Relaxed structures: CaYB2S6

Hydrostatic pressure was applied to CaYB2S6. The atoms and the lattice relaxed at each pressure.

CaYB2S6 (R-3), at 0.5 GPa, relaxed in r2SCAN (VASP):
{"group": "R-3", "cell": {"a": 6.15, "c": 20.679}, "sites": [["B", "6c", 0, 0, 0.2462], ["Ca", "3a", 0, 0, 0], ["S", "18f", 0.0042, 0.2956, 0.2476], ["Y", "3b", 0, 0, 0.5]]}

CaYB2S6 (R-3), at 0.5 GPa, relaxed in PBEsol (VASP):
{"group": "R-3", "cell": {"a": 6.084, "c": 20.571}, "sites": [["B", "6c", 0, 0, 0.246], ["Ca", "3a", 0, 0, 0], ["S", "18f", 0.0026, 0.7048, 0.2474], ["Y", "3b", 0, 0, 0.5]]}

CaYB2S6 (R-3), at 1 GPa, relaxed in r2SCAN (VASP):
{"group": "R-3", "cell": {"a": 6.143, "c": 20.524}, "sites": [["B", "6c", 0, 0, 0.2464], ["Ca", "3a", 0, 0, 0], ["S", "18f", 0.0042, 0.7085, 0.2478], ["Y", "3b", 0, 0, 0.5]]}

CaYB2S6 (R-3), at 1 GPa, relaxed in PBEsol (VASP):
{"group": "R-3", "cell": {"a": 6.079, "c": 20.397}, "sites": [["B", "6c", 0, 0, 0.2462], ["Ca", "3a", 0, 0, 0], ["S", "18f", 0.0027, 0.7049, 0.2476], ["Y", "3b", 0, 0, 0.5]]}

CaYB2S6 (R-3), at 1.5 GPa, relaxed in r2SCAN (VASP):
{"group": "R-3", "cell": {"a": 6.137, "c": 20.368}, "sites": [["B", "6c", 0, 0, 0.2465], ["Ca", "3a", 0, 0, 0], ["S", "18f", 0.0042, 0.2957, 0.248], ["Y", "3b", 0, 0, 0.5]]}

CaYB2S6 (R-3), at 1.5 GPa, relaxed in PBEsol (VASP):
{"group": "R-3", "cell": {"a": 6.077, "c": 20.215}, "sites": [["B", "6c", 0, 0, 0.2464], ["Ca", "3a", 0, 0, 0], ["S", "18f", 0.0029, 0.2977, 0.2478], ["Y", "3b", 0, 0, 0.5]]}

CaYB2S6 (R-3), at 2 GPa, relaxed in r2SCAN (VASP):
{"group": "R-3", "cell": {"a": 6.133, "c": 20.212}, "sites": [["B", "6c", 0, 0, 0.2467], ["Ca", "3a", 0, 0, 0], ["S", "18f", 0.0041, 0.2956, 0.2481], ["Y", "3b", 0, 0, 0.5]]}

CaYB2S6 (R-3), at 2 GPa, relaxed in PBEsol (VASP):
{"group": "R-3", "cell": {"a": 6.076, "c": 20.025}, "sites": [["B", "6c", 0, 0, 0.2467], ["Ca", "3a", 0, 0, 0], ["S", "18f", 0.0032, 0.2976, 0.2481], ["Y", "3b", 0, 0, 0.5]]}
